Relaxed structures: LuTaO4

The crystal structure of LuTaO4 was changed from P2/c to Pc or C2/c. The composition was held, and the atoms and the lattice relaxed within each structure's symmetry.

LuTaO4 (Pc), relaxed in r2SCAN (VASP):
{"group": "Pc", "cell": {"a": 5.178, "b": 5.109, "c": 5.556, "beta": 95.17}, "sites": [["Lu", "2a", 0.2798, 0.2258, 0.7185], ["O", "2a", 0.0387, 0.0465, 0.4032], ["O", "2a", 0.4467, 0.429, 0.4044], ["O", "2a", 0.5681, 0.0469, 0.0521], ["O", "2a", 0.9154, 0.4766, 0.6228], ["Ta", "2a", 0.7513, 0.2629, 0.2991]]}
